Trigonal Ir4CoAl3 from first principles

This crystal was built from Rh4CoAl3 (P3m1; itself made from Rh by substitution) by replacing Rh by Ir.

The geometry is from PBEsol (VASP, 450 eV cutoff) under symmetry constraints. Single-point runs followed with r2SCAN (VASP). Values from the machine-learned potential PET-OMat-S follow a separate relaxation.

Computing times, on virtual CPUs of a shared server
Method | k-points | One run
PBEsol (VASP) | 17×17×3 | 3.6 min on 8 CPUs
r2SCAN (VASP) | 17×17×3 | 16 min on 12 CPUs
PET-OMat-S | n/a | under 1 s on 1 CPU
One run is the wall time to compute the 8-atom cell from scratch, at fixed geometry with those k-points, plus any analysis of its bands, orbitals and charges, which differs between methods.

The density of states is a broadened average over interpolated bands, and can be 20% or more from the value at the Fermi level itself. The spins were started parallel, and another order may lie lower.

Property | Method and value
Formation energy (eV/atom) | PBEsol gives −0.395, PET-OMat-S gives −0.409
Spin moment per atom (μB) | PBEsol gives 0.12, r2SCAN gives 0.12
Volume per atom (Å³) | PBEsol gives 13.54, PET-OMat-S gives 13.94
Bulk modulus (GPa) | PET-OMat-S gives 219
Density of states at E_F (states/eV per atom) | PBEsol gives 0.63, r2SCAN gives 0.50

It has no band gap in PBEsol, and the states at the Fermi level are mainly Ir d and Co d.

At 0 K, PET-OMat-S finds no imaginary vibration in a supercell of 32 atoms.

The crystal is trigonal (P3m1). Its primitive cell in extended XYZ format, in Å:
8
Lattice="2.7737 0 0 -1.3869 2.4021 0 0 0 16.2548" pbc="T T T"
Al 1.387 0.801 1.972
Al 0 0 6.052
Al 0 1.601 12.328
Co 0 0 14.215
Ir 0 1.601 16.249
Ir 0 1.601 4.012
Ir 0 1.601 8.003
Ir 1.387 0.801 10.314